Computed properties of MoMnCrO6 (P312)

This crystal was modelled from TiMn2O6 (P-31m) by replacing 50% of the Mn by Cr in an ordered pattern, then replacing Ti by Mo.

Method
The geometry is from r2SCAN (VASP, 520 eV cutoff) under symmetry constraints. Values from PBEsol (VASP) follow a separate relaxation.

Computing times, on virtual CPUs of a shared Intel Xeon server
Method | k-points | One run
r2SCAN (VASP) | 7×7×7 | not given
r2SCAN (GPAW) | 7×7×7 | 5.8 min on 8 CPUs
PBEsol (VASP) | 7×7×7 | not given
SCAN+rVV10 (VASP) | 7×7×7 | not given
HSE06 (VASP) | 4×4×4 | not given
PBEsol+DMFT (w2dynamics) | 10×10×10 | not given
One run is the wall time to compute the 9-atom cell from scratch, at fixed geometry with those k-points, plus any analysis of its bands, orbitals and charges, which differs between methods. DMFT's k-points and times are for primitive cells, which can have fewer atoms, and one run covers its bands and all the iterations of its loop.

A machine-learned potential finds that this structure, once disturbed, distorts and gains at least 22 meV per atom. r2SCAN tends to overstate a metal's moments. The formation energy's elemental references include antiferromagnetic fcc Mn. The density of states is a broadened average over interpolated bands, and can be 20% or more from the value at the Fermi level itself. Bulk MoMnCrO6 was computed with parallel spins. At its relaxed geometry under PBEsol, one antiparallel start ends about 120 meV per magnetic atom lower, so the moment, gap and stability given are not the ground state's. That test may not hold for r2SCAN, which finds much larger moments.

Properties
Property | r2SCAN | PBEsol
Formation energy (eV/atom) | −2.162 | n/a
Spin moment per atom (μB) | 0.78 | 0.57
Volume per atom (Å³) | 9.94 | n/a
Density of states at E_F (states/eV per atom) | 0.21 | 0.53

It has no band gap in r2SCAN, and the states at the Fermi level are mainly O p, Mo d and Mn d. Dynamical mean-field theory (PBEsol+DMFT in w2dynamics; U = 5.7 eV and J = 0.7 eV on Cr d; U = 6.8 eV and J = 0.76 eV on Mn d; U = 3.7 eV and J = 0.53 eV on Mo d; a static U of 8 eV on O p) describes the paramagnet at 600 K. Such results depend on U and J, and some true Mott insulators stay metals. The paramagnet is a bad metal, in which d electrons of Cr and Mn scatter too strongly to form quasiparticles, so it has no mass enhancement. It has unscreened d moments of up to 3.1 μB.

Stability
At 0 K, the machine-learned potential MACE-MPA-0 finds it unstable against strain.

Structure
The crystal is trigonal (P312). Its primitive cell in JSON:
{"lattice_angstrom": [[0.0, 4.2331, 2.444], [0.0, -4.2331, 2.444], [4.3244, 0.0, 0.0]], "species": ["O", "O", "O", "O", "O", "O", "Mo", "Cr", "Mn"], "fractional": [[0.33, 0.0009, 0.2444], [0.6709, 0.0009, 0.7556], [0.9991, 0.3291, 0.2444], [0.9991, 0.67, 0.7556], [0.6709, 0.67, 0.2444], [0.33, 0.3291, 0.7556], [0.0, 0.0, 0.5], [0.3333, 0.6667, 0.0], [0.6667, 0.3333, 0.0]]}